Relaxed structures: Ga5P2As2Sb

Biaxial strain was applied to Ga5P2As2Sb in the (0001) plane. Positive strain is tensile. Indices refer to the conventional cell of the ordered crystal (R3m). The atoms and the rest of the lattice relaxed, so that the only stress is the imposed one.

Ga5P2As2Sb (R3m), -3% biaxial strain in the (0001) plane, relaxed in PBE (VASP):
{"group": "R3m", "cell": {"a": 3.94, "c": 50.628}, "sites": [["As", "3a", 0, 0, 0.3505], ["As", "3a", 0, 0, 0.7503], ["Ga", "3a", 0, 0, 0.1947], ["Ga", "3a", 0, 0, 0.3996], ["Ga", "3a", 0, 0, 0.604], ["Ga", "3a", 0, 0, 0.7994], ["Ga", "3a", 0, 0, 0.9997], ["P", "3a", 0, 0, 0.1481], ["P", "3a", 0, 0, 0.9525], ["Sb", "3a", 0, 0, 0.551]]}

Ga5P2As2Sb (R3m), -1.5% biaxial strain in the (0001) plane, relaxed in PBE (VASP):
{"group": "R3m", "cell": {"a": 4.001, "c": 50.183}, "sites": [["As", "3a", 0, 0, 0.3503], ["As", "3a", 0, 0, 0.7501], ["Ga", "3a", 0, 0, 0.1952], ["Ga", "3a", 0, 0, 0.3998], ["Ga", "3a", 0, 0, 0.604], ["Ga", "3a", 0, 0, 0.7998], ["Ga", "3a", 0, 0, 0.9999], ["P", "3a", 0, 0, 0.148], ["P", "3a", 0, 0, 0.9522], ["Sb", "3a", 0, 0, 0.5506]]}

Ga5P2As2Sb (R3m), +1.5% biaxial strain in the (0001) plane, relaxed in PBE (VASP):
{"group": "R3m", "cell": {"a": 4.123, "c": 49.548}, "sites": [["As", "3a", 0, 0, 0.2503], ["As", "3a", 0, 0, 0.6501], ["Ga", "3a", 0, 0, 0.2], ["Ga", "3a", 0, 0, 0.3956], ["Ga", "3a", 0, 0, 0.5999], ["Ga", "3a", 0, 0, 0.8043], ["Ga", "3a", 0, 0, 0.9998], ["P", "3a", 0, 0, 0.0481], ["P", "3a", 0, 0, 0.8522], ["Sb", "3a", 0, 0, 0.4498]]}

Ga5P2As2Sb (R3m), +3% biaxial strain in the (0001) plane, relaxed in PBE (VASP):
{"group": "R3m", "cell": {"a": 4.184, "c": 49.248}, "sites": [["As", "3a", 0, 0, 0.2505], ["As", "3a", 0, 0, 0.6503], ["Ga", "3a", 0, 0, 0.1999], ["Ga", "3a", 0, 0, 0.3954], ["Ga", "3a", 0, 0, 0.5997], ["Ga", "3a", 0, 0, 0.8041], ["Ga", "3a", 0, 0, 0.9995], ["P", "3a", 0, 0, 0.0482], ["P", "3a", 0, 0, 0.8523], ["Sb", "3a", 0, 0, 0.45]]}

Ga5P2As2Sb (R3m), +3% biaxial strain in the (0001) plane, other dimensions held, relaxed in PBE (VASP):
{"group": "R3m", "cell": {"a": 4.184, "c": 49.858}, "sites": [["As", "3a", 0, 0, 0.2504], ["As", "3a", 0, 0, 0.6502], ["Ga", "3a", 0, 0, 0.2], ["Ga", "3a", 0, 0, 0.3956], ["Ga", "3a", 0, 0, 0.5999], ["Ga", "3a", 0, 0, 0.8042], ["Ga", "3a", 0, 0, 0.9997], ["P", "3a", 0, 0, 0.048], ["P", "3a", 0, 0, 0.8522], ["Sb", "3a", 0, 0, 0.45]]}
